Ba3Sc2Cu2O5S2 (I4/mmm)

The starting structure is a calculated one from the Open Quantum Materials Database.

r2SCAN: meta-GGA DFT (our DFT code), gave the structure
G0W0@HSE06: many-body GW (VASP), at the r2SCAN geometry

Computing times, on virtual CPUs of a shared AMD EPYC server
Method | k-points | One run
r2SCAN (our DFT code) | 6×6×6 | 75 s on 1 CPU
r2SCAN+D3(BJ)-ATM (our DFT code) | 6×6×6 | 47 s on 1 CPU
r2SCAN50 (VASP) | 3×3×3 | not given
HSE06 (our DFT code) | 3×3×3 | 67 s on 1 CPU
G0W0@HSE06 (VASP) | 2×2×2 | not given
evGW@r2SCAN (VASP) | 2×2×2 | not given
One run is the wall time to compute the 14-atom cell from scratch, at fixed geometry with those k-points, plus any analysis of its bands, orbitals and charges, which differs between methods.

The G0W0@HSE06 gap is rough, as its basis and k-mesh aren't fully converged. The formation energy's elemental references include the S8 molecule.

The crystal is tetragonal (I4/mmm). Its primitive cell in extended XYZ format, in Å:
14
Lattice="0 0 -4.1367 0 -4.1367 0 -13.6274 2.0683 -2.0683" pbc="T T T"
O 0 -2.068 -2.068
O -11.36 -2.068 -4.137
O -2.268 0 -2.068
O -11.36 0 -2.068
O -2.268 -2.068 -4.137
S -5.534 -2.068 -2.068
S -8.093 0 -4.137
Sc -1.983 -2.068 -2.068
Sc -11.644 0 -4.137
Cu -6.814 -2.068 -4.137
Cu -6.814 0 -2.068
Ba 0 0 0
Ba -9.642 -2.068 -2.068
Ba -3.985 0 -4.137

Method | Band gap (eV) | Formation energy (eV/atom) | Volume per atom (Å³) | Mean static permittivity
r2SCAN | 2.02 | −2.656 | 16.66 | 22.0
G0W0@HSE06 | 3.27 | n/a | n/a | n/a

In r2SCAN the gap is direct; the valence edge is mainly S p and Cu d. evGW@r2SCAN tends to overestimate gaps. The self-consistent evGW@r2SCAN in the program VASP gives a band gap of 3.18 eV. r2SCAN50 typically makes a semiconductor's gap 2.2 eV too wide. The hybrid r2SCAN50 in the program VASP disagrees on the band gap, giving 5.89 eV.

The measured lattice constant a is 4.14462 Å (Williamson et al., 2020; the middle of 5 reports), while r2SCAN gives 4.137 Å. The measured lattice constant c is 27.1239 Å (Williamson et al., 2020; the middle of 5 reports), while r2SCAN gives 27.255 Å. The measured volume per atom is 16.64 Å³ (Limburn, 2019; the middle of 4 reports), while r2SCAN gives 16.66 Å³. The measured band gap is 3.27 eV (Limburn et al., 2020; the middle of 8 reports), while G0W0@HSE06 gives 3.27 eV.

At 0 K, r2SCAN finds no imaginary vibration at the zone centre.